Crystal record: Na2Mg2AsSb (P4mm)

The starting structure is a calculated one from the Open Quantum Materials Database.

Method
PBEsol: plane-wave DFT (VASP), gave the structure
HSE06: hybrid DFT (VASP), at the PBEsol geometry
PET-MAD-S 1.6: machine-learned potential, relaxed for itself
r2SCAN: meta-GGA DFT (VASP), relaxed for itself

Computing times, on virtual CPUs of a shared Intel Xeon server
Method | k-points | One run
PBEsol (VASP) | 6×6×4 | 23 s on 1 CPU
r2SCAN (VASP) | 6×6×4 | 92 s on 1 CPU
HSE06 (VASP) | 3×3×2 | 80 s on 1 CPU
DD-r2SCANH (VASP) | 3×3×2 | 87 s on 1 CPU
PET-MAD-S 1.6 | n/a | under 1 s on 1 CPU
One run is the wall time to compute the 6-atom cell from scratch, at fixed geometry with those k-points, plus any analysis of its bands, orbitals and charges, which differs between methods. One run of DD-r2SCANH (VASP) leaves out the run for its permittivity.

Spin-orbit coupling is left out of the properties listed below, though the crystal holds Sb.

Structure
data_Na2Mg2AsSb
_symmetry_space_group_name_H-M 'P4mm'
_symmetry_Int_Tables_number 99
_cell_length_a 4.496
_cell_length_b 4.496
_cell_length_c 7.391
_cell_angle_alpha 90
_cell_angle_beta 90
_cell_angle_gamma 90
loop_
_atom_site_label
_atom_site_fract_x
_atom_site_fract_y
_atom_site_fract_z
Na1 0 0 0.0014
Na2 0.5 0.5 0.276
Mg1 0 0.5 0.6571
As1 0.5 0.5 0.8639
Sb1 0 0 0.4187

Properties
Band gap (eV): PBEsol gives 0.70, HSE06 gives 1.37, r2SCAN gives 1.28
Formation energy (eV/atom): PBEsol gives −0.552, PET-MAD-S 1.6 gives −0.720, r2SCAN gives −0.712
Volume per atom (Å³): PBEsol gives 24.90, PET-MAD-S 1.6 gives 24.88, r2SCAN gives 25.08
Bulk modulus (GPa): PBEsol gives 32, PET-MAD-S 1.6 gives 33
Harmonic-mean electron mass (m_e): PBEsol gives 0.138, r2SCAN gives 0.217
Harmonic-mean hole mass (m_e): PBEsol gives 0.43, r2SCAN gives 0.47

In PBEsol the gap is nearly direct; the valence edge is mainly Sb p and As p. The hybrid DD-r2SCANH in the program VASP disagrees on the band gap, giving 1.75 eV.

Stability
At 0 K, PBEsol finds no imaginary vibration at the zone centre.